Relaxed structures: Au3SnP7

In Au3SnP7, one Sn atom in 4 was replaced by Al or Sb. All runs used one cell of 44 atoms, in which the atoms and the lattice relaxed.

Au3SnP7 (P21/m), relaxed in r2SCAN+rVV10:
{"group": "P2_1/m", "cell": {"a": 6.305, "b": 11.007, "c": 6.425, "beta": 108.65}, "sites": [["Au", "2e", 0.0704, 0.25, 0.3149], ["Au", "4f", 0.3143, 0.601, 0.6885], ["P", "2e", 0.2641, 0.25, 0.7131], ["P", "4f", 0.1658, 0.0784, 0.8331], ["P", "4f", 0.2007, 0.5883, 0.2917], ["P", "4f", 0.2815, 0.0921, 0.1951], ["Sn", "2e", 0.3105, 0.75, 0.0427]]}

Al substituting for Sn in Au3SnP7 (P21/m), 1 in 4, relaxed in r2SCAN:
44
Lattice="-4.2426 0 -6.0928 8.3894 0 -6.093 0 -10.9624 0" pbc="T T T"
P 4.783 -10.014 -10.404
P 1.883 -8.222 -10.436
P 4.783 -6.429 -10.404
Au 3.892 -2.741 -10.391
Au -1.625 -9.866 -7.974
Au 4.692 -9.843 -7.983
Au 2.268 -8.222 -8.002
Au -1.625 -6.578 -7.974
Au 4.692 -6.601 -7.983
P 1.434 -4.507 -7.896
P 1.434 -0.974 -7.896
P 4.464 -2.741 -7.818
P 0.699 -9.971 -7.273
P 7.009 -9.978 -7.276
P 0.699 -6.472 -7.273
P 7.009 -6.466 -7.276
P 3.493 -4.593 -7.12
P 3.493 -0.888 -7.12
Sn 0.23 -2.741 -6.364
Al 6.536 -2.741 -6.392
Sn -2.392 -8.222 -5.811
Sn 3.933 -8.222 -5.811
P 0.67 -10.119 -5.069
P 6.967 -10.125 -5.078
P 0.67 -6.324 -5.069
P 6.967 -6.318 -5.078
P -2.858 -4.456 -4.897
P 3.469 -4.465 -4.919
P -2.858 -1.025 -4.897
P 3.469 -1.016 -4.919
P 2.727 -10.011 -4.308
P -0.192 -8.222 -4.339
P 2.727 -6.433 -4.308
Au 5.796 -4.23 -4.303
Au 5.796 -1.251 -4.303
Au -0.552 -4.342 -4.153
Au 1.881 -2.741 -4.166
Au -0.552 -1.14 -4.153
Au 0.194 -8.222 -1.904
P -0.704 -4.445 -1.71
P 2.272 -2.741 -1.734
P -0.704 -1.037 -1.71
P 1.373 -4.613 -1.005
P 1.373 -0.868 -1.005

Al substituting for Sn in Au3SnP7 (P21/m), 1 in 4, relaxed in PBEsol:
44
Lattice="-4.208 0 -6.0572 8.3442 0 -6.0735 0 -10.8552 0" pbc="T T T"
P 1.891 -8.141 -10.372
P 4.77 -9.91 -10.345
P 4.77 -6.373 -10.345
Au 3.893 -2.714 -10.313
Au 2.261 -8.141 -7.968
Au -1.61 -9.767 -7.931
Au 4.667 -9.744 -7.948
Au -1.61 -6.516 -7.931
Au 4.667 -6.539 -7.948
P 1.431 -4.457 -7.881
P 1.431 -0.971 -7.881
P 4.454 -2.714 -7.808
P 6.971 -9.868 -7.259
P 6.971 -6.415 -7.259
P 0.698 -9.862 -7.245
P 0.698 -6.421 -7.245
P 3.485 -4.565 -7.098
P 3.485 -0.863 -7.098
Al 6.498 -2.714 -6.351
Sn 0.227 -2.714 -6.345
Sn -2.36 -8.141 -5.768
Sn 3.922 -8.141 -5.776
P 6.926 -10.047 -5.063
P 6.926 -6.236 -5.063
P 0.667 -10.043 -5.043
P 0.667 -6.24 -5.043
P -2.828 -4.4 -4.864
P 3.456 -4.406 -4.899
P -2.828 -1.027 -4.864
P 3.456 -1.021 -4.899
P 2.718 -9.909 -4.275
P -0.179 -8.141 -4.303
P 2.718 -6.373 -4.275
Au 5.765 -4.208 -4.277
Au 5.765 -1.219 -4.277
Au -0.536 -4.299 -4.133
Au 1.875 -2.714 -4.149
Au -0.536 -1.128 -4.133
Au 0.197 -8.141 -1.898
P -0.707 -4.388 -1.714
P 2.254 -2.714 -1.747
P -0.707 -1.04 -1.714
P 1.365 -4.587 -1.007
P 1.365 -0.841 -1.007

Al substituting for Sn in Au3SnP7 (P21/m), 1 in 4, relaxed in r2SCAN+rVV10:
44
Lattice="-4.2288 0 -6.0739 8.3545 0 -6.0688 0 -10.9112 0" pbc="T T T"
P 4.761 -9.965 -10.363
P 1.864 -8.183 -10.392
P 4.761 -6.402 -10.363
Au 3.876 -2.728 -10.346
Au 4.669 -9.787 -7.953
Au 2.257 -8.183 -7.97
Au 4.669 -6.58 -7.953
Au -1.624 -9.81 -7.947
Au -1.624 -6.557 -7.947
P 1.425 -4.484 -7.875
P 1.425 -0.971 -7.875
P 4.453 -2.728 -7.8
P 0.69 -9.923 -7.249
P 6.978 -9.929 -7.249
P 0.69 -6.444 -7.249
P 6.978 -6.438 -7.249
P 3.481 -4.575 -7.1
P 3.481 -0.881 -7.1
Al 6.51 -2.728 -6.364
Sn 0.225 -2.728 -6.348
Sn -2.384 -8.183 -5.788
Sn 3.915 -8.183 -5.785
P 6.934 -10.082 -5.055
P 6.934 -6.285 -5.055
P 0.661 -10.076 -5.049
P 0.661 -6.291 -5.049
P -2.846 -4.434 -4.881
P 3.454 -4.441 -4.903
P -2.846 -1.022 -4.881
P 3.454 -1.014 -4.903
P 2.715 -9.963 -4.289
P -0.201 -8.183 -4.317
P 2.715 -6.404 -4.289
Au 5.771 -4.214 -4.282
Au 5.771 -1.242 -4.282
Au 1.869 -2.728 -4.156
Au -0.548 -4.316 -4.141
Au -0.548 -1.14 -4.141
Au 0.195 -8.183 -1.895
P -0.703 -4.42 -1.708
P 2.269 -2.728 -1.736
P -0.703 -1.035 -1.708
P 1.371 -4.596 -1.005
P 1.371 -0.86 -1.005

Al substituting for Sn in Au3SnP7 (P21/m), 1 in 4, relaxed in HSE06:
44
Lattice="-4.2424 0 -6.0932 8.3944 0 -6.0971 0 -10.9126 0" pbc="T T T"
P 1.879 -8.184 -10.451
P 4.783 -9.968 -10.414
P 4.783 -6.401 -10.414
Au 3.904 -2.728 -10.379
Au -1.622 -9.825 -7.982
Au 4.706 -9.819 -7.994
Au 2.254 -8.184 -8.025
Au 4.706 -6.55 -7.994
Au -1.622 -6.544 -7.982
P 1.438 -4.481 -7.885
P 1.438 -0.975 -7.885
P 4.461 -2.728 -7.812
P 0.7 -9.93 -7.272
P 7.018 -9.933 -7.276
P 0.7 -6.438 -7.272
P 7.018 -6.436 -7.276
P 3.489 -4.572 -7.112
P 3.489 -0.884 -7.112
Sn 0.239 -2.728 -6.361
Al 6.538 -2.728 -6.397
Sn -2.393 -8.184 -5.804
Sn 3.926 -8.184 -5.821
P 0.68 -10.073 -5.082
P 6.977 -10.077 -5.095
P 0.68 -6.296 -5.082
P 6.977 -6.292 -5.095
P -2.86 -4.434 -4.905
P 3.473 -4.447 -4.923
P -2.86 -1.022 -4.905
P 3.473 -1.009 -4.923
P -0.188 -8.184 -4.354
P 2.729 -9.96 -4.321
P 2.729 -6.409 -4.321
Au 5.805 -4.22 -4.294
Au 5.805 -1.236 -4.294
Au -0.559 -4.34 -4.147
Au 1.895 -2.728 -4.149
Au -0.559 -1.116 -4.147
Au 0.189 -8.184 -1.914
P -0.701 -4.422 -1.706
P 2.276 -2.728 -1.722
P -0.701 -1.035 -1.706
P 1.366 -4.59 -0.998
P 1.366 -0.866 -0.998

Sb substituting for Sn in Au3SnP7 (P21/m), 1 in 4, relaxed in r2SCAN:
44
Lattice="-4.2647 0 -6.1329 8.4102 0 -6.1174 0 -11.0666 0" pbc="T T T"
P 2.76 -10.194 -11.228
P 2.76 -6.406 -11.228
P 4.817 -10.099 -10.463
P 1.889 -8.3 -10.503
P 4.817 -6.501 -10.463
Au 3.906 -2.767 -10.338
Au -1.616 -9.938 -8.051
Au 2.285 -8.3 -8.063
Au -1.616 -6.661 -8.051
Au 4.716 -9.98 -8.032
Au 4.716 -6.619 -8.032
P 1.383 -4.575 -7.896
P 4.28 -2.767 -7.941
P 1.383 -0.958 -7.896
P 7.033 -10.053 -7.306
P 0.69 -10.034 -7.304
P 0.69 -6.566 -7.304
P 7.033 -6.546 -7.306
P 3.449 -4.655 -7.158
P 3.449 -0.879 -7.158
P -2.857 -4.666 -7.15
P -2.857 -0.867 -7.15
Sn 0.197 -2.767 -6.374
Sb 6.523 -2.767 -6.357
Sn -2.387 -8.3 -5.868
Sn 3.96 -8.3 -5.877
P 0.682 -10.187 -5.099
P 0.682 -6.412 -5.099
P -2.881 -4.511 -4.942
P 3.451 -4.509 -4.939
P -2.881 -1.022 -4.942
P 3.451 -1.024 -4.939
P 2.747 -10.094 -4.35
P -0.188 -8.3 -4.364
P 2.747 -6.506 -4.35
Au 5.76 -4.485 -4.19
Au -0.561 -4.422 -4.217
Au 1.87 -2.767 -4.184
Au -0.561 -1.111 -4.217
Au 5.76 -1.048 -4.19
Au 0.201 -8.3 -1.927
P -0.641 -4.572 -1.791
P -0.641 -0.961 -1.791
P 2.271 -2.767 -1.744

Sb substituting for Sn in Au3SnP7 (P21/m), 1 in 4, relaxed in PBEsol:
44
Lattice="-4.2235 0 -6.1026 8.3474 0 -6.0999 0 -10.9648 0" pbc="T T T"
P 2.743 -10.12 -11.182
P 2.743 -6.327 -11.182
P 4.791 -10 -10.406
P 1.887 -8.224 -10.444
P 4.791 -6.447 -10.406
Au 1.508 -4.424 -10.283
Au 3.894 -2.741 -10.296
Au 1.508 -1.058 -10.283
Au -1.608 -9.856 -8.01
Au 4.674 -9.885 -8.001
Au 2.274 -8.224 -8.035
Au -1.608 -6.591 -8.01
Au 4.674 -6.562 -8.001
P 1.379 -4.526 -7.881
P 4.261 -2.741 -7.917
P 1.379 -0.957 -7.881
P 0.688 -9.927 -7.282
P 6.975 -9.944 -7.287
P 0.688 -6.52 -7.282
P 6.975 -6.503 -7.287
P -2.826 -4.641 -7.12
P 3.437 -4.632 -7.126
P 3.437 -0.851 -7.126
P -2.826 -0.841 -7.12
Sn 0.195 -2.741 -6.36
Sb 6.464 -2.741 -6.355
Sn -2.354 -8.224 -5.832
Sn 3.941 -8.224 -5.844
P 0.678 -10.113 -5.078
P 0.678 -6.335 -5.078
P -2.849 -4.456 -4.913
P 3.434 -4.452 -4.911
P -2.849 -1.026 -4.913
P 3.434 -1.03 -4.911
P 2.735 -9.996 -4.314
P -0.179 -8.224 -4.33
P 2.735 -6.451 -4.314
Au -0.543 -4.385 -4.206
Au 1.858 -2.741 -4.164
Au -0.543 -1.097 -4.206
Au 0.2 -8.224 -1.922
P -0.646 -4.526 -1.806
P 2.249 -2.741 -1.756
P -0.646 -0.957 -1.806

Sb substituting for Sn in Au3SnP7 (P21/m), 1 in 4, relaxed in r2SCAN+rVV10:
44
Lattice="-4.248 0 -6.1173 8.3698 0 -6.0967 0 -11.0103 0" pbc="T T T"
P 2.737 -10.147 -11.193
P 2.737 -6.369 -11.193
P 1.867 -8.258 -10.465
P 4.791 -10.046 -10.428
P 4.791 -6.47 -10.428
Au 1.49 -4.447 -10.291
Au 3.886 -2.753 -10.306
Au 1.49 -1.059 -10.291
Au -1.616 -9.88 -8.028
Au 4.688 -9.917 -8.008
Au 2.276 -8.258 -8.036
Au -1.616 -6.635 -8.028
Au 4.688 -6.598 -8.008
P 1.375 -4.548 -7.876
P 4.271 -2.753 -7.923
P 1.375 -0.957 -7.876
P 0.682 -9.98 -7.283
P 6.995 -9.999 -7.282
P 0.682 -6.535 -7.283
P 6.995 -6.516 -7.282
P -2.844 -4.646 -7.136
P 3.438 -4.636 -7.137
P -2.844 -0.859 -7.136
P 3.438 -0.869 -7.137
Sn 0.194 -2.753 -6.36
Sb 6.488 -2.753 -6.343
Sn 3.94 -8.258 -5.853
Sn -2.378 -8.258 -5.848
P 0.672 -10.14 -5.082
P 0.672 -6.376 -5.082
P -2.868 -4.485 -4.931
P 3.437 -4.483 -4.923
P -2.868 -1.02 -4.931
P 3.437 -1.023 -4.923
P 2.734 -10.041 -4.332
P -0.198 -8.258 -4.344
P 2.734 -6.474 -4.332
Au -0.558 -4.392 -4.207
Au 1.856 -2.753 -4.174
Au -0.558 -1.113 -4.207
Au 0.202 -8.258 -1.918
P -0.642 -4.546 -1.793
P -0.642 -0.959 -1.793
P 2.268 -2.753 -1.747

Sb substituting for Sn in Au3SnP7 (P21/m), 1 in 4, relaxed in HSE06:
44
Lattice="-4.259 0 -6.1261 8.4267 0 -6.1299 0 -11.0177 0" pbc="T T T"
P 2.787 -10.15 -11.241
P 2.787 -6.377 -11.241
P 4.835 -10.047 -10.479
P 1.909 -8.263 -10.522
P 4.835 -6.479 -10.479
Au 1.513 -4.478 -10.316
Au 3.925 -2.754 -10.349
Au 1.513 -1.031 -10.316
Au -1.604 -9.9 -8.055
Au 2.282 -8.263 -8.08
Au -1.604 -6.627 -8.055
Au 4.735 -9.944 -8.045
Au 4.735 -6.582 -8.045
P 4.276 -2.754 -7.956
P 1.393 -4.552 -7.884
P 1.393 -0.957 -7.884
P 0.701 -9.992 -7.297
P 7.053 -10.019 -7.312
P 0.701 -6.535 -7.297
P 7.053 -6.508 -7.312
P 3.451 -4.632 -7.157
P 3.451 -0.876 -7.157
P -2.849 -4.645 -7.131
P -2.849 -0.864 -7.131
Sn 0.217 -2.754 -6.375
Sb 6.54 -2.754 -6.393
Sn -2.382 -8.263 -5.858
Sn 3.964 -8.263 -5.877
P 0.698 -10.143 -5.106
P 0.698 -6.384 -5.106
P 3.463 -4.49 -4.951
P 3.463 -1.019 -4.951
P -2.879 -4.494 -4.937
P -2.879 -1.015 -4.937
P 2.757 -10.046 -4.365
P -0.177 -8.263 -4.373
P 2.757 -6.481 -4.365
Au -0.558 -4.402 -4.206
Au 1.896 -2.754 -4.169
Au -0.558 -1.107 -4.206
Au 0.187 -8.263 -1.936
P -0.629 -4.538 -1.777
P -0.629 -0.97 -1.777
P 2.279 -2.754 -1.729
